Relaxed structures: SnGe

In SnGe, one Sn atom in 12 (next to 4 Sn) was replaced by In, Sb or Bi. All runs used one cell of 24 atoms, in which the atoms and the lattice relaxed.

SnGe (P3m1), relaxed in PBEsol (GPAW):
{"group": "P3m1", "cell": {"a": 4.312, "c": 10.689}, "sites": [["Ge", "1a", 0, 0, 0.2321], ["Ge", "1b", "1/3", "2/3", 0.1655], ["Ge", "1b", "1/3", "2/3", 0.9342], ["Sn", "1a", 0, 0, 0.4793], ["Sn", "1c", "2/3", "1/3", 0.5878], ["Sn", "1c", "2/3", "1/3", 0.8511]]}

In substituting for Sn (next to 4 Sn) in SnGe (P3m1), 1 in 12, relaxed in PBEsol (GPAW):
{"group": "P3m1", "cell": {"a": 8.573, "c": 10.744}, "sites": [["Ge", "1b", "1/3", "2/3", 0.0666], ["Ge", "1b", "1/3", "2/3", 0.8369], ["Ge", "1c", "2/3", "1/3", 0.7626], ["Ge", "3d", 0.1669, 0.3338, 0.7694], ["Ge", "3d", 0.3344, 0.1672, 0.0645], ["Ge", "3d", 0.3359, 0.1679, 0.8347], ["In", "1a", 0, 0, 0.4006], ["Sn", "1a", 0, 0, 0.145], ["Sn", "1c", "2/3", "1/3", 0.5162], ["Sn", "3d", 0.0062, 0.5031, 0.4135], ["Sn", "3d", 0.1617, 0.3234, 0.5243], ["Sn", "3d", 0.5, 0, 0.1508]]}

Sb substituting for Sn (next to 4 Sn) in SnGe (P3m1), 1 in 12, relaxed in PBEsol (GPAW):
{"group": "P3m1", "cell": {"a": 8.666, "c": 10.67}, "sites": [["Ge", "1b", "1/3", "2/3", 0.063], ["Ge", "1b", "1/3", "2/3", 0.8307], ["Ge", "1c", "2/3", "1/3", 0.7722], ["Ge", "3d", 0.1658, 0.3315, 0.77], ["Ge", "3d", 0.3328, 0.1664, 0.8341], ["Ge", "3d", 0.3351, 0.1676, 0.0661], ["Sb", "1a", 0, 0, 0.4152], ["Sn", "1a", 0, 0, 0.1445], ["Sn", "1c", "2/3", "1/3", 0.5244], ["Sn", "3d", 0.0013, 0.5007, 0.1473], ["Sn", "3d", 0.1706, 0.3412, 0.5214], ["Sn", "3d", 0.5027, 0.0054, 0.4113]]}

Bi substituting for Sn (next to 4 Sn) in SnGe (P3m1), 1 in 12, relaxed in PBEsol (GPAW):
{"group": "P3m1", "cell": {"a": 8.68, "c": 10.716}, "sites": [["Bi", "1a", 0, 0, 0.4128], ["Ge", "1b", "1/3", "2/3", 0.0649], ["Ge", "1b", "1/3", "2/3", 0.8338], ["Ge", "1c", "2/3", "1/3", 0.7697], ["Ge", "3d", 0.1665, 0.3329, 0.7713], ["Ge", "3d", 0.3343, 0.1671, 0.8334], ["Ge", "3d", 0.3369, 0.1684, 0.0645], ["Sn", "1a", 0, 0, 0.1367], ["Sn", "1c", "2/3", "1/3", 0.5231], ["Sn", "3d", 0.0013, 0.5007, 0.1481], ["Sn", "3d", 0.1731, 0.3463, 0.524], ["Sn", "3d", 0.5023, 0.0046, 0.4116]]}
